Relaxed structures: CsO4Br

One point defect at a time was put into CsO4Br: O vacancy; Br vacancy. The perfect cell has 24 atoms. Its lattice was held, and the atoms relaxed.

CsO4Br (I41/amd), relaxed in HSE06 (our DFT code):
{"group": "I4_1/amd", "origin": 2, "cell": {"a": 5.83, "c": 15.007}, "sites": [["Br", "4b", 0, 0.25, 0.375], ["Cs", "4a", 0, 0.25, 0.875], ["O", "16h", 0, 0.0228, 0.3141]]}

CsO4Br (I41/amd), relaxed in PBEsol (our DFT code):
{"group": "I4_1/amd", "origin": 2, "cell": {"a": 5.715, "c": 14.786}, "sites": [["Br", "4b", 0, 0.25, 0.375], ["Cs", "4a", 0, 0.25, 0.875], ["O", "16h", 0, 0.0144, 0.3125]]}

CsO4Br (I41/amd), relaxed in r2SCAN (our DFT code):
{"group": "I4_1/amd", "origin": 2, "cell": {"a": 5.739, "c": 14.749}, "sites": [["Br", "4b", 0, 0.25, 0.375], ["Cs", "4a", 0, 0.25, 0.875], ["O", "16h", 0, 0.0172, 0.3126]]}

CsO4Br (I41/amd), relaxed in TM (VASP):
{"group": "I4_1/amd", "origin": 2, "cell": {"a": 5.651, "c": 14.57}, "sites": [["Br", "4b", 0, 0.25, 0.375], ["Cs", "4a", 0, 0.25, 0.875], ["O", "16h", 0, 0.0106, 0.3112]]}

CsO4Br (I41/amd), relaxed in PBEsol+D3(BJ) (SIESTA):
{"group": "I4_1/amd", "origin": 2, "cell": {"a": 5.541, "c": 14.635}, "sites": [["Br", "4b", 0, 0.25, 0.375], ["Cs", "4a", 0, 0.25, 0.875], ["O", "16h", 0, 0.0029, 0.3111]]}

A neutral O vacancy in CsO4Br (I41/amd), 24-atom cell, relaxed in HSE06 (our DFT code):
23
Lattice="5.83 5.83 0 5.83 -5.83 0 -2.915 -2.915 -7.5036" pbc="T T T"
Cs 0.232 -5.913 -7.457
Cs 5.656 -5.852 -7.461
O -1.61 -3.111 -6.656
O 7.417 -3.057 -6.734
O 1.618 -2.882 -6.663
O 4.263 -2.831 -6.729
O 1.562 -0.054 -4.674
O 4.279 -5.731 -4.643
O 7.474 -0.129 -4.525
O 4.183 -0.337 -4.434
Cs 5.744 2.734 -3.943
Cs 5.948 -2.951 -3.829
Br 3.001 -5.817 -3.67
Br 2.801 -0.083 -3.65
O 2.893 1.338 -2.896
O 2.919 -4.47 -2.796
O 9.006 -1.278 -2.722
O 2.545 -1.266 -2.587
O 5.823 -0.964 -1.206
O 5.892 -4.383 -0.766
O 5.785 1.653 -0.802
Br 0.018 -0.085 -0.164
Br 5.831 0.201 -0.097

A neutral O vacancy in CsO4Br (I41/amd), 24-atom cell, relaxed in PBEsol (our DFT code):
23
Lattice="5.7153 5.7153 0 5.7153 -5.7153 0 -2.8577 -2.8577 -7.3931" pbc="T T T"
Cs 0.217 -5.788 -7.326
Cs 5.552 -5.751 -7.343
O -1.514 -3.046 -6.566
O 7.238 -3.017 -6.616
O 4.242 -2.799 -6.631
O 1.555 -2.822 -6.548
O 4.223 -5.644 -4.583
O 1.469 -0.043 -4.602
O 7.263 -0.164 -4.473
O 4.138 -0.327 -4.432
Cs 5.642 2.684 -3.874
Cs 5.807 -2.918 -3.746
Br 2.755 -0.085 -3.598
Br 8.636 -0.008 -3.601
O 2.867 1.347 -2.816
O 2.827 -4.345 -2.733
O 8.816 -1.309 -2.628
O 2.521 -1.304 -2.535
O 5.698 -0.916 -1.273
O 5.762 -4.258 -0.811
O 5.695 1.723 -0.767
Br 0.022 -0.094 -0.183
Br 5.728 0.223 -0.107

A neutral O vacancy in CsO4Br (I41/amd), 24-atom cell, relaxed in r2SCAN (our DFT code):
23
Lattice="5.7391 5.7391 0 5.7391 -5.7391 0 -2.8696 -2.8696 -7.3747" pbc="T T T"
Cs 0.215 -5.795 -7.291
Cs 5.557 -5.788 -7.315
O -1.541 -3.053 -6.57
O 7.28 -3.033 -6.6
O 4.247 -2.82 -6.614
O 1.582 -2.833 -6.528
O 1.49 -0.039 -4.578
O 4.22 -5.673 -4.528
O 4.148 -0.278 -4.488
O 7.302 -0.156 -4.452
Cs 5.675 2.723 -3.842
Cs 5.808 -2.923 -3.732
Br 2.795 -0.08 -3.615
Br 8.655 -0.013 -3.566
O 2.902 1.323 -2.803
O 2.817 -4.39 -2.693
O 2.617 -1.324 -2.585
O 8.817 -1.313 -2.606
O 5.72 -0.867 -1.286
O 5.767 -4.342 -0.861
O 5.726 1.742 -0.726
Br 0.009 -0.127 -0.196
Br 5.756 0.238 -0.1

A neutral O vacancy in CsO4Br (I41/amd), 24-atom cell, relaxed in TM (VASP):
23
Lattice="5.6512 5.6512 0 5.6512 -5.6512 0 -2.8256 -2.8256 -7.285" pbc="T T T"
Cs 5.52 -5.747 -7.253
Cs 0.379 -5.678 -7.196
O 4.491 -2.756 -6.678
O -1.249 -3.023 -6.631
O 7.392 -3.012 -6.301
O 1.838 -2.757 -6.159
O 3.893 -5.582 -4.682
O 3.863 -0.256 -4.703
O 1.178 -0.04 -4.396
O 6.899 -0.135 -4.227
Cs 5.517 2.722 -3.771
Cs 5.565 -2.878 -3.672
Br 2.633 -0.073 -3.631
Br 8.379 0.009 -3.528
O 2.835 1.343 -2.821
O 2.747 -4.251 -2.66
O 2.615 -1.346 -2.589
O 8.662 -1.29 -2.563
O 5.591 -0.871 -1.2
O 5.697 -4.409 -0.972
O 5.693 1.776 -0.671
Br 0.119 -0.235 -0.174
Br 5.815 0.262 -0.031

A neutral Br vacancy in CsO4Br (I41/amd), 24-atom cell, spin-polarized, relaxed in HSE06 (our DFT code):
{"group": "C222", "cell": {"a": 8.245, "b": 15.007, "c": 8.245}, "sites": [["Br", "2c", 0, 0.5, 0.5], ["Br", "4k", 0.25, 0.25, 0.7571], ["Cs", "2b", 0, 0.5, 0], ["Cs", "2d", 0, 0, 0.5], ["Cs", "4k", 0.25, 0.25, 0.2583], ["O", "8l", 0.0169, 0.0406, 0.148], ["O", "8l", 0.1133, 0.4391, 0.3861], ["O", "8l", 0.1241, 0.1976, 0.6426], ["O", "8l", 0.1504, 0.3176, 0.8716]]}

A neutral Br vacancy in CsO4Br (I41/amd), 24-atom cell, spin-polarized, relaxed in r2SCAN (our DFT code):
{"group": "C222", "cell": {"a": 8.116, "b": 14.749, "c": 8.116}, "sites": [["Br", "2c", 0, 0.5, 0.5], ["Br", "4k", 0.25, 0.25, 0.7504], ["Cs", "2b", 0, 0.5, 0], ["Cs", "2d", 0, 0, 0.5], ["Cs", "4k", 0.25, 0.25, 0.2507], ["O", "8l", 0.0204, 0.0414, 0.1496], ["O", "8l", 0.1161, 0.4375, 0.3832], ["O", "8l", 0.1249, 0.1935, 0.6335], ["O", "8l", 0.1426, 0.3169, 0.8681]]}

A neutral Br vacancy in CsO4Br (I41/amd), 24-atom cell, spin-polarized, relaxed in TM (VASP):
{"group": "C222", "cell": {"a": 7.992, "b": 14.57, "c": 7.992}, "sites": [["Br", "2c", 0, 0.5, 0.5], ["Br", "4k", 0.25, 0.25, 0.7469], ["Cs", "2b", 0, 0.5, 0], ["Cs", "2d", 0, 0, 0.5], ["Cs", "4k", 0.25, 0.25, 0.2458], ["O", "8l", 0.0206, 0.0428, 0.1494], ["O", "8l", 0.1196, 0.4362, 0.3799], ["O", "8l", 0.1204, 0.193, 0.6267], ["O", "8l", 0.1405, 0.3188, 0.8681]]}
